Relaxed structures: BaSrZr2O6

Films of BaSrZr2O6 with (100) faces were cut to different thicknesses. Each has the bulk's composition, and bare surfaces. The in-plane lattice was held at the bulk's, and all atoms relaxed.

The (100) surface of BaSrZr2O6 (I-42m), 5.9 Å film, relaxed in PBE (Quantum ESPRESSO):
20
Lattice="8.4542 0 0 0 5.8883 0 0 0 18.3789" pbc="T T F"
O 6.205 1.479 6.802
O 2.25 4.409 6.802
Ba 0 2.944 7.166
Sr 4.227 2.944 7.423
Zr 6.313 0.179 8.22
Zr 2.141 5.709 8.22
O 0 0 8.262
O 2.159 1.905 8.295
O 6.296 3.983 8.295
O 4.227 0 8.445
O 0 2.944 9.934
O 6.386 1.039 10.084
O 4.227 2.944 10.117
O 2.069 4.849 10.084
Zr 2.086 2.765 10.159
Zr 6.368 3.123 10.159
Sr 0 0 10.956
Ba 4.227 0 11.213
O 1.977 1.465 11.577
O 6.477 4.423 11.577

The (100) surface of BaSrZr2O6 (I-42m), 8.8 Å film, relaxed in PBE (Quantum ESPRESSO):
30
Lattice="8.4542 0 0 0 5.8883 0 0 0 21.3231" pbc="T T F"
O 6.213 1.779 6.719
O 2.241 4.109 6.719
Ba 0 2.944 7.548
O 0 0 7.686
Sr 4.227 2.944 7.712
O 4.227 0 7.836
Zr 6.331 0.199 7.819
Zr 2.123 5.69 7.819
O 2.157 1.803 8.857
O 6.298 4.085 8.857
O 6.448 1.147 9.562
O 2.007 4.741 9.562
Sr 0 0 10.662
Ba 4.227 0 10.662
O 0 2.944 10.662
Zr 2.093 2.944 10.662
O 4.227 2.944 10.662
Zr 6.361 2.944 10.662
O 2.007 1.147 11.761
O 6.448 4.741 11.761
O 6.298 1.803 12.466
O 2.157 4.085 12.466
O 4.227 0 13.487
Zr 2.123 0.199 13.504
Zr 6.331 5.69 13.504
O 0 0 13.637
Sr 4.227 2.944 13.611
Ba 0 2.944 13.775
O 2.241 1.779 14.604
O 6.213 4.109 14.604

The (100) surface of BaSrZr2O6 (I-42m), 11.8 Å film, relaxed in PBE (Quantum ESPRESSO):
40
Lattice="8.4542 0 0 0 5.8883 0 0 0 24.2672" pbc="T T F"
O 6.202 1.786 6.719
O 2.252 4.103 6.719
Ba 0 2.944 7.494
O 0 0 7.651
Sr 4.227 2.944 7.689
Zr 6.336 0.217 7.841
Zr 2.118 5.671 7.841
O 4.227 0 7.874
O 2.145 1.803 8.833
O 6.309 4.085 8.833
O 6.468 1.149 9.578
O 1.987 4.739 9.578
Zr 2.097 2.865 10.612
O 4.227 2.944 10.631
Zr 6.357 3.023 10.612
Ba 4.227 0 10.728
O 0 2.944 10.666
Sr 0 0 10.767
O 2.03 1.216 11.872
O 6.424 4.673 11.872
O 6.257 1.729 12.395
O 2.197 4.16 12.395
Ba 0 2.944 13.539
Sr 4.227 2.944 13.5
O 0 0 13.636
O 4.227 0 13.602
Zr 6.324 0.079 13.655
Zr 2.13 5.81 13.655
O 2.241 1.795 14.689
O 6.214 4.093 14.689
O 6.372 1.141 15.434
O 2.082 4.747 15.434
Zr 2.109 2.727 16.426
O 0 2.944 16.393
Zr 6.345 3.161 16.426
Sr 0 0 16.578
O 4.227 2.944 16.616
Ba 4.227 0 16.773
O 1.975 1.158 17.548
O 6.479 4.73 17.548
